CoAuAl2 (Fm-3m)

This crystal was built from CoCuAl2 (Fm-3m; itself made from IrCoAl2 by substitution) by replacing Cu by Au.

The geometry is from PBEsol (420 eV cutoff) under symmetry constraints. Values from the machine-learned potential PET-OMat-S follow a separate relaxation.

Computing times, on virtual CPUs of a shared Intel Xeon (Granite Rapids) server
Method | k-points | One run
PBEsol | 11×11×11 | 10 s on 1 CPU
r2SCAN | 11×11×11 | 15 s on 1 CPU
PET-OMat-S | n/a | 1 s on 1 CPU
One run is the wall time to compute the 4-atom cell from scratch, at fixed geometry with those k-points, plus any analysis of its bands, orbitals and charges, which differs between methods.

A machine-learned potential finds that this structure, once disturbed, distorts and gains at least 12 meV per atom. The properties listed below are for a state with no moment on Co. The plasma energy is the unscreened one, from the bands' slopes on the Fermi surface, which was sampled on a fine grid of its own, and not on the k-mesh. It is not the plasmon's energy, which is shifted by transitions between bands. Among metals that have been measured, Drude fits to optical data mostly come within 10% of such values for simple and noble metals. They are up to about 40% lower for transition metals and their compounds, and lower still for strongly correlated ones. Spin-orbit coupling can matter with Au: in tests on metals with 5d elements, it lowered the plasma energy by 5% typically and 17% at most. The product ρλ of resistivity and mean free path follows from the Fermi surface alone, which was sampled on a fine grid of its own, and not on the k-mesh. It assumes one mean free path λ for all electrons, and gives neither ρ nor λ by itself. The smaller it is, the less resistivity a thin film's or wire's surfaces add. As a guide to real films it is rough: among metals that have been measured, fits to resistivity against thickness match it for some, and are larger for most, at times tenfold. Spin-orbit coupling can matter with Au: in tests on W and Pt, it raised ρλ by 10 to 25%.

The crystal is cubic (Fm-3m). Its primitive cell in extended XYZ format, in Å:
4
Lattice="0 3.0042 3.0042 3.0042 0 3.0042 3.0042 3.0042 0" pbc="T T T"
Al 1.502 1.502 1.502
Al 4.506 4.506 4.506
Co 0 0 0
Au 3.004 3.004 3.004

At 0 K, PBEsol finds no imaginary vibration at the zone centre, though PET-OMat-S finds almost no stiffness against one strain.

Property | Method and value
Formation energy (eV/atom) | PBEsol gives −0.351, PET-OMat-S gives −0.329
Volume per atom (Å³) | PBEsol gives 13.56, PET-OMat-S gives 14.06
Drude plasma energy (mean over directions), in eV | PBEsol gives 6.00
Resistivity times mean free path, ρλ (mean over directions), in 10⁻¹⁶ Ω m² | PBEsol gives 8.12

It has no band gap in PBEsol, and the states at the Fermi level are mainly Co d and Al p. The force field EAM disagrees on the volume per atom, giving 15.49 Å³.